Relaxed structures: Li2ZrF6

Films of Li2ZrF6 with (10-10) faces were cut to different thicknesses. Each has the bulk's composition, and bare surfaces. The in-plane lattice was held at the bulk's, and all atoms relaxed.

The (10-10) surface of Li2ZrF6 (P-31m), 4.3 Å film, relaxed in PBEsol (VASP):
9
Lattice="4.9673 0 0 0 4.6371 0 0 0 15.8678" pbc="T T F"
F 1.468 1.02 6.52
F 3.499 3.617 6.52
Li 0 2.319 6.626
Zr 2.484 0 7.934
F 3.995 1.349 7.934
F 0.972 3.288 7.934
Li 0 2.319 9.242
F 1.468 1.02 9.348
F 3.499 3.617 9.348

The (10-10) surface of Li2ZrF6 (P-31m), 8.6 Å film, relaxed in PBEsol (VASP):
18
Lattice="4.9673 0 0 0 4.6371 0 0 0 20.1696" pbc="T T F"
F 1.504 1.071 6.5
F 3.463 3.566 6.5
Li 0 2.319 6.674
Zr 2.484 0 7.883
F 4.079 1.244 7.923
F 0.888 3.393 7.923
F 1.674 1.179 9.329
F 3.293 3.458 9.329
Li 0 2.319 9.425
Li 2.484 2.319 10.745
F 4.158 1.179 10.841
F 0.81 3.458 10.841
F 1.596 1.244 12.247
F 3.371 3.393 12.247
Zr 0 0 12.287
Li 2.484 2.319 13.496
F 3.988 1.071 13.669
F 0.98 3.566 13.669

The (10-10) surface of Li2ZrF6 (P-31m), 12.9 Å film, relaxed in PBEsol (VASP):
27
Lattice="4.9673 0 0 0 4.6371 0 0 0 24.4714" pbc="T T F"
F 1.505 1.072 6.489
F 3.463 3.566 6.489
Li 0 2.319 6.654
Zr 2.484 0 7.873
F 4.08 1.245 7.907
F 0.887 3.393 7.907
F 1.672 1.177 9.319
F 3.295 3.46 9.319
Li 0 2.319 9.391
F 4.154 1.191 10.818
Li 2.484 2.319 10.779
F 0.813 3.446 10.818
Zr 0 0 12.236
F 1.634 1.188 12.236
F 3.333 3.449 12.236
F 4.154 1.191 13.653
Li 2.484 2.319 13.692
F 0.813 3.446 13.653
Li 0 2.319 15.08
F 1.672 1.177 15.152
F 3.295 3.46 15.152
Zr 2.484 0 16.598
F 4.08 1.245 16.565
F 0.887 3.393 16.565
Li 0 2.319 17.817
F 1.505 1.072 17.982
F 3.463 3.566 17.982

The (10-10) surface of Li2ZrF6 (P-31m), 17.2 Å film, relaxed in PBEsol (VASP):
36
Lattice="4.9673 0 0 0 4.6371 0 0 0 28.7731" pbc="T T F"
F 1.504 1.071 6.484
F 3.463 3.566 6.484
Li 0 2.319 6.649
Zr 2.484 0 7.867
F 4.079 1.245 7.901
F 0.888 3.392 7.901
F 1.672 1.177 9.313
F 3.296 3.46 9.313
Li 0 2.319 9.387
F 4.154 1.191 10.811
Li 2.484 2.319 10.766
F 0.813 3.446 10.811
Zr 0 0 12.229
F 1.634 1.189 12.223
F 3.333 3.448 12.223
F 4.151 1.188 13.646
F 0.816 3.449 13.646
Li 2.484 2.319 13.661
F 1.667 1.188 15.127
Li 0 2.319 15.112
F 3.3 3.449 15.127
Zr 2.484 0 16.544
F 4.118 1.189 16.55
F 0.85 3.448 16.55
F 1.67 1.191 17.963
Li 0 2.319 18.007
F 3.297 3.446 17.963
Li 2.484 2.319 19.386
F 4.155 1.177 19.46
F 0.812 3.46 19.46
Zr 0 0 20.906
F 1.596 1.245 20.873
F 3.371 3.392 20.873
Li 2.484 2.319 22.125
F 3.988 1.071 22.29
F 0.979 3.566 22.29
